Crystal record: Li5Cr4FeO10 (R-3m)

The starting structure is that of Li5FeNi4O10 (R-3m), with Ni replaced by Cr.

Method
VASP relaxed the atoms and the lattice in PBE+U, with PBE PAW potentials (Li_sv, O, Cr_pv, Fe_pv), a 520 eV cutoff, Gaussian smearing of 0.05 eV, U = 3.7 eV on Cr d, U = 5.3 eV on Fe d and 9×9×9 k-points along the computed cell's own vectors. r2SCAN was run once at that geometry, with no U, from the same starting spins. Its potential for Cr has the 3p shell in the core. The spins are collinear and spin–orbit coupling is left out, so no moment has an orbital part. An atom's moment is the part within a sphere round it, so the atoms' moments needn't add up to the cell's. In a test, such moments on V to Ni lay typically 0.2 to 0.4 μB from measured ordered moments. In a test, a search of spin orders like the one below ended with antiparallel spins for three in four known antiferromagnets, and with parallel ones for seven in eight ferromagnets.

Computing times, on virtual CPUs of a shared Intel Xeon server
Method | k-points | Work | Runs | Total CPU time
PBE+U (VASP) | 9×9×9 | 1 cell of 20 atoms, relaxed | 5 | 4.1 h
r2SCAN (VASP) | 9×9×9 | 1 cell of 20 atoms, fixed geometry | 1 | 3.3 h
A total includes any relaxation, mostly from another method's geometry, and further runs for band edges, spin states, other properties or references, whose cells and meshes can differ.

The PBE+U formation energy is against the pure elements, each relaxed by the same method but with no U on Cr or Fe. It includes the fitted corrections of Wang et al. (2021) that the Materials Project uses: −0.687 eV for each O, −1.999 eV for each Cr and −2.256 eV for each Fe. In a test on known compounds, such values lay typically 0.05 eV per atom from measured enthalpies, and over 0.18 in one case of ten. It doesn't show whether the crystal is stable against other compounds.

Structure
The crystal is trigonal, R-3m (No. 166, hexagonal axes), with a = 2.970 Å, c = 72.699 Å. These and the sites are of the conventional cell, and the computed one has 20 atoms.

Element | Site | Position | Spin moment in PBE+U (μB) | Spin moment in r2SCAN (μB)
Li | 6c | 0, 0, 0.2003 | 0.00 | 0.00
Li | 6c | 0, 0, 0.3998 | 0.00 | 0.00
Li | 3a | 0, 0, 0 | 0.00 | 0.00
O | 6c | 0, 0, 0.3516 | −0.02 | 0.02
O | 6c | 0, 0, 0.4481 | −0.02 | 0.02
O | 6c | 0, 0, 0.1512 | 0.28 | 0.35
O | 6c | 0, 0, 0.2486 | −0.02 | 0.02
O | 6c | 0, 0, 0.0482 | −0.02 | 0.02
Cr | 6c | 0, 0, 0.0997 | 2.96 | 2.89
Cr | 6c | 0, 0, 0.3001 | 2.96 | 2.89
Fe | 3b | 0, 0, 1/2 | 4.28 | 4.12

Results
Net spin moment of the 20-atom cell: PBE+U gives 17.00 μB, r2SCAN gives 17.01 μB
Formation energy: PBE+U gives −2.316 eV/atom
Volume: PBE+U gives 9.26 Å³ per atom

In PBE+U the state given has parallel spins, and a gap at the computed k-points. Its spins started with sizes of 4 μB on Cr and 5 μB on Fe. The crystal was first relaxed from a start with parallel spins, and two other patterns of signs were then tried at that geometry. The first state is the one given. The nearest other had antiparallel spins that don't cancel, with a net moment of 5.00 μB for this cell, and lay within 1 meV per atom of Cr or Fe of it, above or below. So small a difference leaves the true order open. The relaxation kept the symmetry of the atoms and their starting spins. Any distortions of under 0.02 Å were then averaged out.